Relaxed structures: Ba2ZrSnO6

In Ba2ZrSnO6, one Sn atom in 4 was replaced by Al, Nb or Sb. All runs used one cell of 40 atoms, in which the atoms and the lattice relaxed.

Ba2ZrSnO6 (Fm-3m), relaxed in r2SCAN+D3(BJ)-ATM:
{"group": "Fm-3m", "cell": {"a": 8.314}, "sites": [["Ba", "8c", 0.25, 0.25, 0.25], ["O", "24e", 0, 0, 0.2514], ["Sn", "4b", 0, 0, 0.5], ["Zr", "4a", 0, 0, 0]]}

Al substituting for Sn in Ba2ZrSnO6 (Fm-3m), 1 in 4, spin-polarized, relaxed in r2SCAN:
{"group": "Pm-3m", "cell": {"a": 8.284}, "sites": [["Al", "1b", 0.5, 0.5, 0.5], ["Ba", "8g", 0.253, 0.253, 0.253], ["O", "6e", 0, 0, 0.2523], ["O", "6f", 0.2597, 0.5, 0.5], ["O", "12h", 0, 0.2493, 0.5], ["Sn", "3d", 0, 0, 0.5], ["Zr", "1a", 0, 0, 0], ["Zr", "3c", 0, 0.5, 0.5]]}

Al substituting for Sn in Ba2ZrSnO6 (Fm-3m), 1 in 4, spin-polarized, relaxed in PBEsol (doubtful):
{"group": "Pm-3m", "cell": {"a": 8.248}, "sites": [["Al", "1b", 0.5, 0.5, 0.5], ["Ba", "8g", 0.2545, 0.2545, 0.2545], ["O", "6e", 0, 0, 0.2515], ["O", "6f", 0.2586, 0.5, 0.5], ["O", "12h", 0, 0.2497, 0.5], ["Sn", "3d", 0, 0, 0.5], ["Zr", "1a", 0, 0, 0], ["Zr", "3c", 0, 0.5, 0.5]]}

Al substituting for Sn in Ba2ZrSnO6 (Fm-3m), 1 in 4, spin-polarized, relaxed in r2SCAN+D3(BJ)-ATM:
{"group": "Pm-3m", "cell": {"a": 8.266}, "sites": [["Al", "1b", 0.5, 0.5, 0.5], ["Ba", "8g", 0.253, 0.253, 0.253], ["O", "6e", 0, 0, 0.2523], ["O", "6f", 0.2598, 0.5, 0.5], ["O", "12h", 0, 0.2492, 0.5], ["Sn", "3d", 0, 0, 0.5], ["Zr", "1a", 0, 0, 0], ["Zr", "3c", 0, 0.5, 0.5]]}

Nb substituting for Sn in Ba2ZrSnO6 (Fm-3m), 1 in 4, spin-polarized, relaxed in r2SCAN:
{"group": "Pm-3m", "cell": {"a": 8.329}, "sites": [["Ba", "8g", 0.2501, 0.2501, 0.2501], ["Nb", "1b", 0.5, 0.5, 0.5], ["O", "6e", 0, 0, 0.2514], ["O", "6f", 0.2537, 0.5, 0.5], ["O", "12h", 0, 0.2484, 0.5], ["Sn", "3d", 0, 0, 0.5], ["Zr", "1a", 0, 0, 0], ["Zr", "3c", 0, 0.5, 0.5]]}

Nb substituting for Sn in Ba2ZrSnO6 (Fm-3m), 1 in 4, spin-polarized, relaxed in PBEsol (doubtful):
{"group": "Pm-3m", "cell": {"a": 8.288}, "sites": [["Ba", "8g", 0.2503, 0.2503, 0.2503], ["Nb", "1b", 0.5, 0.5, 0.5], ["O", "6e", 0, 0, 0.2508], ["O", "6f", 0.2547, 0.5, 0.5], ["O", "12h", 0, 0.2491, 0.5], ["Sn", "3d", 0, 0, 0.5], ["Zr", "1a", 0, 0, 0], ["Zr", "3c", 0, 0.5, 0.5]]}

Nb substituting for Sn in Ba2ZrSnO6 (Fm-3m), 1 in 4, spin-polarized, relaxed in r2SCAN+D3(BJ)-ATM:
{"group": "Pm-3m", "cell": {"a": 8.311}, "sites": [["Ba", "8g", 0.2501, 0.2501, 0.2501], ["Nb", "1b", 0.5, 0.5, 0.5], ["O", "6e", 0, 0, 0.2514], ["O", "6f", 0.2537, 0.5, 0.5], ["O", "12h", 0, 0.2484, 0.5], ["Sn", "3d", 0, 0, 0.5], ["Zr", "1a", 0, 0, 0], ["Zr", "3c", 0, 0.5, 0.5]]}

Sb substituting for Sn in Ba2ZrSnO6 (Fm-3m), 1 in 4, spin-polarized, relaxed in r2SCAN:
{"group": "Pm-3m", "cell": {"a": 8.361}, "sites": [["Ba", "8g", 0.2491, 0.2491, 0.2491], ["O", "6e", 0, 0, 0.2511], ["O", "6f", 0.2473, 0.5, 0.5], ["O", "12h", 0, 0.2481, 0.5], ["Sb", "1b", 0.5, 0.5, 0.5], ["Sn", "3d", 0, 0, 0.5], ["Zr", "1a", 0, 0, 0], ["Zr", "3c", 0, 0.5, 0.5]]}

Sb substituting for Sn in Ba2ZrSnO6 (Fm-3m), 1 in 4, spin-polarized, relaxed in PBEsol:
{"group": "Pm-3m", "cell": {"a": 8.326}, "sites": [["Ba", "8g", 0.2491, 0.2491, 0.2491], ["O", "6e", 0, 0, 0.2504], ["O", "6f", 0.2467, 0.5, 0.5], ["O", "12h", 0, 0.2489, 0.5], ["Sb", "1b", 0.5, 0.5, 0.5], ["Sn", "3d", 0, 0, 0.5], ["Zr", "1a", 0, 0, 0], ["Zr", "3c", 0, 0.5, 0.5]]}

Sb substituting for Sn in Ba2ZrSnO6 (Fm-3m), 1 in 4, spin-polarized, relaxed in r2SCAN+D3(BJ)-ATM:
{"group": "Pm-3m", "cell": {"a": 8.344}, "sites": [["Ba", "8g", 0.2491, 0.2491, 0.2491], ["O", "6e", 0, 0, 0.2511], ["O", "6f", 0.2474, 0.5, 0.5], ["O", "12h", 0, 0.2481, 0.5], ["Sb", "1b", 0.5, 0.5, 0.5], ["Sn", "3d", 0, 0, 0.5], ["Zr", "1a", 0, 0, 0], ["Zr", "3c", 0, 0.5, 0.5]]}
